Relaxed structures: Hf4Al2CN

Biaxial strain was applied to Hf4Al2CN in the (0001) plane. Positive strain is tensile. The atoms and the rest of the lattice relaxed, so that the only stress is the imposed one.

Hf4Al2CN (P-3m1), relaxed in LDA (SIESTA):
{"group": "P-3m1", "cell": {"a": 3.181, "c": 14.081}, "sites": [["Al", "2d", "1/3", "2/3", 0.748], ["C", "1a", 0, 0, 0], ["Hf", "2d", "1/3", "2/3", 0.0886], ["Hf", "2d", "1/3", "2/3", 0.4125], ["N", "1b", 0, 0, 0.5]]}

Hf4Al2CN (P-3m1), +0.5% biaxial strain in the (0001) plane, relaxed in PBEsol (VASP):
{"group": "P-3m1", "cell": {"a": 3.22, "c": 14.159}, "sites": [["Al", "2d", "1/3", "2/3", 0.7478], ["C", "1a", 0, 0, 0], ["Hf", "2d", "1/3", "2/3", 0.0884], ["Hf", "2d", "1/3", "2/3", 0.4131], ["N", "1b", 0, 0, 0.5]]}

Hf4Al2CN (P-3m1), +0.5% biaxial strain in the (0001) plane, relaxed in LDA (SIESTA):
{"group": "P-3m1", "cell": {"a": 3.197, "c": 14.025}, "sites": [["Al", "2d", "1/3", "2/3", 0.748], ["C", "1a", 0, 0, 0], ["Hf", "2d", "1/3", "2/3", 0.0886], ["Hf", "2d", "1/3", "2/3", 0.4127], ["N", "1b", 0, 0, 0.5]]}

Hf4Al2CN (P-3m1), +1% biaxial strain in the (0001) plane, relaxed in PBEsol (VASP):
{"group": "P-3m1", "cell": {"a": 3.236, "c": 14.105}, "sites": [["Al", "2d", "1/3", "2/3", 0.7477], ["C", "1a", 0, 0, 0], ["Hf", "2d", "1/3", "2/3", 0.0883], ["Hf", "2d", "1/3", "2/3", 0.4133], ["N", "1b", 0, 0, 0.5]]}

Hf4Al2CN (P-3m1), +1% biaxial strain in the (0001) plane, relaxed in LDA (SIESTA):
{"group": "P-3m1", "cell": {"a": 3.213, "c": 13.971}, "sites": [["Al", "2d", "1/3", "2/3", 0.7479], ["C", "1a", 0, 0, 0], ["Hf", "2d", "1/3", "2/3", 0.0885], ["Hf", "2d", "1/3", "2/3", 0.4129], ["N", "1b", 0, 0, 0.5]]}

Hf4Al2CN (P-3m1), +1.5% biaxial strain in the (0001) plane, relaxed in PBEsol (VASP):
{"group": "P-3m1", "cell": {"a": 3.252, "c": 14.054}, "sites": [["Al", "2d", "1/3", "2/3", 0.7477], ["C", "1a", 0, 0, 0], ["Hf", "2d", "1/3", "2/3", 0.0882], ["Hf", "2d", "1/3", "2/3", 0.4135], ["N", "1b", 0, 0, 0.5]]}

Hf4Al2CN (P-3m1), +1.5% biaxial strain in the (0001) plane, relaxed in LDA (SIESTA):
{"group": "P-3m1", "cell": {"a": 3.229, "c": 13.919}, "sites": [["Al", "2d", "1/3", "2/3", 0.7479], ["C", "1a", 0, 0, 0], ["Hf", "2d", "1/3", "2/3", 0.0884], ["Hf", "2d", "1/3", "2/3", 0.4131], ["N", "1b", 0, 0, 0.5]]}

Hf4Al2CN (P-3m1), +1.5% biaxial strain in the (0001) plane, other dimensions held, relaxed in PBEsol (VASP):
{"group": "P-3m1", "cell": {"a": 3.252, "c": 14.216}, "sites": [["Al", "2d", "1/3", "2/3", 0.7476], ["C", "1a", 0, 0, 0], ["Hf", "2d", "1/3", "2/3", 0.0877], ["Hf", "2d", "1/3", "2/3", 0.4138], ["N", "1b", 0, 0, 0.5]]}

Hf4Al2CN (P-3m1), +1.5% biaxial strain in the (0001) plane, other dimensions held, relaxed in LDA (SIESTA):
{"group": "P-3m1", "cell": {"a": 3.229, "c": 14.081}, "sites": [["Al", "2d", "1/3", "2/3", 0.7478], ["C", "1a", 0, 0, 0], ["Hf", "2d", "1/3", "2/3", 0.0879], ["Hf", "2d", "1/3", "2/3", 0.4134], ["N", "1b", 0, 0, 0.5]]}
